Computed properties of InGa3AlAs5 (R3m)

The starting structure is that of GaAs (F-43m), with 1/5 of the Ga replaced by In and 1/5 of the Ga replaced by Al in one ordered arrangement.

Structure relaxed by PBE in the program VASP. Also run on that structure: r2SCAN+rVV10 (VASP). Relaxed separately: the machine-learned potential PET-OMat-S.

Computing times, on virtual CPUs of a shared server
Method | k-points | One run
PBE (VASP) | 7×7×7 | 4 min on 4 CPUs
r2SCAN+rVV10 (VASP) | 7×7×7 | 11 min on 16 CPUs
PET-OMat-S | n/a | under 1 s on 1 CPU
One run is the wall time to compute the 10-atom cell from scratch, at fixed geometry with those k-points, plus any analysis of its bands, orbitals and charges, which differs between methods.

Trigonal, R3m (No. 160, hexagonal axes), with a = 4.124 Å, c = 50.620 Å
Al 3a (0, 0, 0.9976)
Ga 3a (0, 0, 0.8023), 3a (0, 0, 0.2008), 3a (0, 0, 0.5994)
As 3a (0, 0, 0.0464), 3a (0, 0, 0.4530), 3a (0, 0, 0.8515), 3a (0, 0, 1/4), 3a (0, 0, 0.6487)
In 3a (0, 0, 0.4003)

Al has 4 As at 2.47 to 2.51 Å; In has 4 As at 2.60 to 2.67 Å; Ga has 4 As at 2.49 to 2.52 Å.

Property | Method and value
Band gap (eV) | PBE gives 0.00, r2SCAN+rVV10 gives 0.41
Formation energy (eV/atom) | PBE gives −0.336, PET-OMat-S gives −0.324
Volume per atom (Å³) | PBE gives 24.86, PET-OMat-S gives 24.90
Bulk modulus (GPa) | PET-OMat-S gives 58
Harmonic-mean electron mass (m_e) | r2SCAN+rVV10 gives 0.036
Harmonic-mean hole mass (m_e) | r2SCAN+rVV10 gives 0.11

It has no band gap in PBE.

At 0 K, PET-OMat-S finds no imaginary vibration in a supercell of 40 atoms.